Monoclinic LaMn3In6 from first principles

The starting structure is that of LaNi3In6 (Pmmn), with Ni replaced by Mn.

Method
VASP relaxed the atoms and the lattice in PBE, with PBE PAW potentials (Mn_pv, In_d, La), a 520 eV cutoff, Gaussian smearing of 0.1 eV and 6×3×2 k-points along the computed cell's own vectors. The spins are collinear and spin–orbit coupling is left out, so no moment has an orbital part. An atom's moment is the part within a sphere round it, so the atoms' moments needn't add up to the cell's. In a test, such moments on V to Ni lay typically 0.2 to 0.4 μB from measured ordered moments. In a test, a search of spin orders like the one below ended with antiparallel spins for three in four known antiferromagnets, and with parallel ones for seven in eight ferromagnets.

Computing times, on virtual CPUs of a shared server
Method | k-points | Work | Runs | Total CPU time
PBE (VASP) | 6×3×2 | 1 cell of 20 atoms, relaxed | 12 | 22 h
A total includes any relaxation, mostly from another method's geometry, and further runs for band edges, spin states, other properties or references, whose cells and meshes can differ.

The PBE formation energy is against the pure elements, each relaxed by the same method, and has no fitted corrections. In a test on known compounds, such values lay typically 0.05 eV per atom from measured enthalpies, and over 0.18 in one case of ten. It doesn't show whether the crystal is stable against other compounds.

Structure
The crystal is monoclinic (P21/m). Its 20-atom cell in JSON:
{"lattice_angstrom": [[4.5132, 0.0, 0.0], [0.0, 7.8259, 0.0492], [0.0, 0.0785, 12.7284]], "species": ["Mn", "Mn", "Mn", "Mn", "Mn", "Mn", "In", "In", "In", "In", "In", "In", "In", "In", "In", "In", "In", "In", "La", "La"], "fractional": [[0.5, 0.9998, 0.5326], [0.0, 0.5002, 0.4674], [0.0, 0.3392, 0.0579], [0.0, 0.657, 0.0576], [0.5, 0.1608, 0.9421], [0.5, 0.843, 0.9424], [0.0, 0.7201, 0.8315], [0.0, 0.7969, 0.5855], [0.0, 0.495, 0.2541], [0.5, 0.2134, 0.1674], [0.0, 0.9985, 0.0314], [0.0, 0.2866, 0.8326], [0.5, 0.5015, 0.9686], [0.5, 0.7799, 0.1685], [0.5, 0.3015, 0.4146], [0.0, 0.1985, 0.5854], [0.5, 0.7031, 0.4145], [0.5, 0.005, 0.7459], [0.5, 0.4986, 0.6779], [0.0, 0.0014, 0.3221]]}

Spin moments in μB, in the same order of atoms:
PBE: 3.30 −3.30 3.08 −3.08 −3.08 3.08 −0.04 −0.02 0.04 −0.04 0.00 0.04 0.00 0.04 0.03 −0.03 0.02 −0.04 0.00 0.00

Results
Property | Method and value
Net spin moment of the 20-atom cell | PBE gives 0.00 μB
Formation energy | PBE gives −0.039 eV/atom
Volume | PBE gives 22.48 Å³ per atom

In PBE the state given has antiparallel spins that cancel, and no gap or one of under 0.1 eV. Its spins started with sizes of 4 μB on Mn. The crystal was first relaxed from a start with parallel spins, and two other patterns of signs were then tried at that geometry. The lower lay 14 meV per atom of Mn below the first state, so it was relaxed in its turn and is the one given. The first had parallel spins, with a net moment of 19.07 μB for this cell. An order that wasn't tried may lie lower. The relaxation kept the symmetry of the atoms and their starting spins. Any distortions of under 0.02 Å were then averaged out. The crystal started in the space group Pmmn and ended in P21/m. That change may belong to this one state at 0 K, and need not be seen in a sample.